Relaxed structures: Si6Ge3CSn2

Biaxial strain was applied to Si6Ge3CSn2 in the (001) plane. Positive strain is tensile. Indices refer to the conventional cell of the ordered crystal (Cm). The atoms and the rest of the lattice relaxed, so that the only stress is the imposed one.

Si6Ge3CSn2 (Cm), -0.75% biaxial strain in the (001) plane, relaxed in r2SCAN (VASP):
{"group": "Cm", "cell": {"a": 16.871, "b": 3.868, "c": 7.85, "beta": 103.03}, "sites": [["C", "2a", 0.4167, 0, 0.4488], ["Ge", "2a", 0.3323, 0.5, 0.914], ["Ge", "2a", 0.3525, 0.5, 0.4201], ["Ge", "2a", 0.4805, 0, 0.7045], ["Si", "2a", 0.0704, 0, 0.3187], ["Si", "2a", 0.1781, 0, 0.5654], ["Si", "2a", 0.2593, 0.5, 0.6132], ["Si", "2a", 0.2607, 0.5, 0.1408], ["Si", "2a", 0.4173, 0, 0.9642], ["Si", "2a", 0.4874, 0, 0.2846], ["Sn", "2a", 0.0821, 0, 0.7682], ["Sn", "2a", 0.1628, 0, 0.1074]]}

Si6Ge3CSn2 (Cm), -0.75% biaxial strain in the (001) plane, relaxed in PBE (VASP):
{"group": "Cm", "cell": {"a": 17.016, "b": 3.891, "c": 7.932, "beta": 103.1}, "sites": [["C", "2a", 0.4165, 0, 0.4476], ["Ge", "2a", 0.3323, 0.5, 0.9138], ["Ge", "2a", 0.3529, 0.5, 0.4191], ["Ge", "2a", 0.4793, 0, 0.7027], ["Si", "2a", 0.0699, 0, 0.3205], ["Si", "2a", 0.1786, 0, 0.5647], ["Si", "2a", 0.2597, 0.5, 0.6125], ["Si", "2a", 0.2605, 0.5, 0.1403], ["Si", "2a", 0.4179, 0, 0.9659], ["Si", "2a", 0.4871, 0, 0.2858], ["Sn", "2a", 0.0831, 0, 0.7682], ["Sn", "2a", 0.162, 0, 0.1089]]}

Si6Ge3CSn2 (Cm), -1.5% biaxial strain in the (001) plane, relaxed in r2SCAN (VASP):
{"group": "Cm", "cell": {"a": 16.743, "b": 3.839, "c": 7.891, "beta": 103.03}, "sites": [["C", "2a", 0.0836, 0.5, 0.5514], ["Ge", "2a", 0.0204, 0.5, 0.2963], ["Ge", "2a", 0.148, 0, 0.5803], ["Ge", "2a", 0.1676, 0, 0.0856], ["Si", "2a", 0.013, 0.5, 0.7152], ["Si", "2a", 0.0818, 0.5, 0.0348], ["Si", "2a", 0.2391, 0, 0.8594], ["Si", "2a", 0.24, 0, 0.3854], ["Si", "2a", 0.3217, 0.5, 0.4351], ["Si", "2a", 0.4294, 0.5, 0.6808], ["Sn", "2a", 0.3381, 0.5, 0.8937], ["Sn", "2a", 0.4174, 0.5, 0.232]]}

Si6Ge3CSn2 (Cm), -1.5% biaxial strain in the (001) plane, relaxed in PBE (VASP):
{"group": "Cm", "cell": {"a": 16.887, "b": 3.862, "c": 7.986, "beta": 103.14}, "sites": [["C", "2a", 0.0838, 0.5, 0.5531], ["Ge", "2a", 0.022, 0.5, 0.2988], ["Ge", "2a", 0.148, 0, 0.5817], ["Ge", "2a", 0.1672, 0, 0.0854], ["Si", "2a", 0.0132, 0.5, 0.714], ["Si", "2a", 0.0807, 0.5, 0.0326], ["Si", "2a", 0.2393, 0, 0.3854], ["Si", "2a", 0.2394, 0, 0.8605], ["Si", "2a", 0.3211, 0.5, 0.4354], ["Si", "2a", 0.4297, 0.5, 0.6788], ["Sn", "2a", 0.3391, 0.5, 0.8922], ["Sn", "2a", 0.4164, 0.5, 0.2321]]}

Si6Ge3CSn2 (Cm), -2.25% biaxial strain in the (001) plane, relaxed in r2SCAN (VASP):
{"group": "Cm", "cell": {"a": 16.616, "b": 3.81, "c": 7.943, "beta": 103.07}, "sites": [["C", "2a", 0.4161, 0, 0.4481], ["Ge", "2a", 0.3327, 0.5, 0.915], ["Ge", "2a", 0.3512, 0.5, 0.4192], ["Ge", "2a", 0.4785, 0, 0.7026], ["Si", "2a", 0.0708, 0, 0.3197], ["Si", "2a", 0.1786, 0, 0.5645], ["Si", "2a", 0.2609, 0.5, 0.6164], ["Si", "2a", 0.2611, 0.5, 0.1401], ["Si", "2a", 0.4195, 0, 0.9663], ["Si", "2a", 0.4866, 0, 0.2849], ["Sn", "2a", 0.0833, 0, 0.7678], ["Sn", "2a", 0.1608, 0, 0.1053]]}

Si6Ge3CSn2 (Cm), -2.25% biaxial strain in the (001) plane, relaxed in PBE (VASP):
{"group": "Cm", "cell": {"a": 16.759, "b": 3.832, "c": 8.037, "beta": 103.18}, "sites": [["C", "2a", 0.4159, 0, 0.4464], ["Ge", "2a", 0.3332, 0.5, 0.9158], ["Ge", "2a", 0.351, 0.5, 0.4176], ["Ge", "2a", 0.4767, 0, 0.7003], ["Si", "2a", 0.0708, 0, 0.3218], ["Si", "2a", 0.1794, 0, 0.5643], ["Si", "2a", 0.2605, 0.5, 0.1388], ["Si", "2a", 0.2618, 0.5, 0.6168], ["Si", "2a", 0.4207, 0, 0.9692], ["Si", "2a", 0.4866, 0, 0.2865], ["Sn", "2a", 0.084, 0, 0.7669], ["Sn", "2a", 0.1596, 0, 0.1057]]}

Si6Ge3CSn2 (Cm), -2.25% biaxial strain in the (001) plane, other dimensions held, relaxed in r2SCAN (VASP):
{"group": "Cm", "cell": {"a": 16.616, "b": 3.81, "c": 7.814, "beta": 102.82}, "sites": [["C", "2a", 0.4159, 0, 0.4485], ["Ge", "2a", 0.3324, 0.5, 0.9145], ["Ge", "2a", 0.3523, 0.5, 0.4201], ["Ge", "2a", 0.4795, 0, 0.7037], ["Si", "2a", 0.0702, 0, 0.3195], ["Si", "2a", 0.1787, 0, 0.5638], ["Si", "2a", 0.2602, 0.5, 0.6148], ["Si", "2a", 0.2609, 0.5, 0.1415], ["Si", "2a", 0.4186, 0, 0.9654], ["Si", "2a", 0.4868, 0, 0.2841], ["Sn", "2a", 0.0829, 0, 0.7677], ["Sn", "2a", 0.1616, 0, 0.1065]]}

Si6Ge3CSn2 (Cm), -2.25% biaxial strain in the (001) plane, other dimensions held, relaxed in PBE (VASP):
{"group": "Cm", "cell": {"a": 16.759, "b": 3.832, "c": 7.883, "beta": 102.84}, "sites": [["C", "2a", 0.4156, 0, 0.4472], ["Ge", "2a", 0.3326, 0.5, 0.9146], ["Ge", "2a", 0.3526, 0.5, 0.419], ["Ge", "2a", 0.4782, 0, 0.7018], ["Si", "2a", 0.0697, 0, 0.3215], ["Si", "2a", 0.1793, 0, 0.5629], ["Si", "2a", 0.2606, 0.5, 0.141], ["Si", "2a", 0.2608, 0.5, 0.6142], ["Si", "2a", 0.4194, 0, 0.9673], ["Si", "2a", 0.4866, 0, 0.2851], ["Sn", "2a", 0.0838, 0, 0.7675], ["Sn", "2a", 0.1608, 0, 0.1079]]}
